Relaxed structures: NiO

Biaxial strain was applied to NiO in the (001) plane. Positive strain is tensile. The atoms and the rest of the lattice relaxed, so that the only stress is the imposed one.

NiO (Fm-3m), spin-polarized, not the ground state, relaxed in PBE (Quantum ESPRESSO):
{"group": "Fm-3m", "cell": {"a": 4.203}, "sites": [["Ni", "4a", 0, 0, 0], ["O", "4b", 0, 0, 0.5]]}

NiO (Fm-3m), -2.4% biaxial strain in the (001) plane, relaxed in PBE (Quantum ESPRESSO) (doubtful):
{"group": "I4/mmm", "cell": {"a": 2.902, "c": 4.234}, "sites": [["Ni", "2a", 0, 0, 0], ["O", "2b", 0, 0, 0.5]]}

NiO (Fm-3m), -1.2% biaxial strain in the (001) plane, spin-polarized, not the ground state, relaxed in PBE (Quantum ESPRESSO):
{"group": "I4/mmm", "cell": {"a": 2.938, "c": 4.278}, "sites": [["Ni", "2a", 0, 0, 0], ["O", "2b", 0, 0, 0.5]]}

NiO (Fm-3m), +1.2% biaxial strain in the (001) plane, spin-polarized, not the ground state, relaxed in PBE (Quantum ESPRESSO) (doubtful):
{"group": "I4/mmm", "cell": {"a": 3.009, "c": 4.063}, "sites": [["Ni", "2a", 0, 0, 0], ["O", "2b", 0, 0, 0.5]]}

NiO (Fm-3m), +2.4% biaxial strain in the (001) plane, spin-polarized, not the ground state, relaxed in PBE (Quantum ESPRESSO) (doubtful):
{"group": "I4/mmm", "cell": {"a": 3.045, "c": 4.024}, "sites": [["Ni", "2a", 0, 0, 0], ["O", "2b", 0, 0, 0.5]]}

NiO (Fm-3m), +2.4% biaxial strain in the (001) plane, other dimensions held, spin-polarized, not the ground state, relaxed in PBE (Quantum ESPRESSO):
{"group": "I4/mmm", "cell": {"a": 3.045, "c": 4.205}, "sites": [["Ni", "2a", 0, 0, 0], ["O", "2b", 0, 0, 0.5]]}
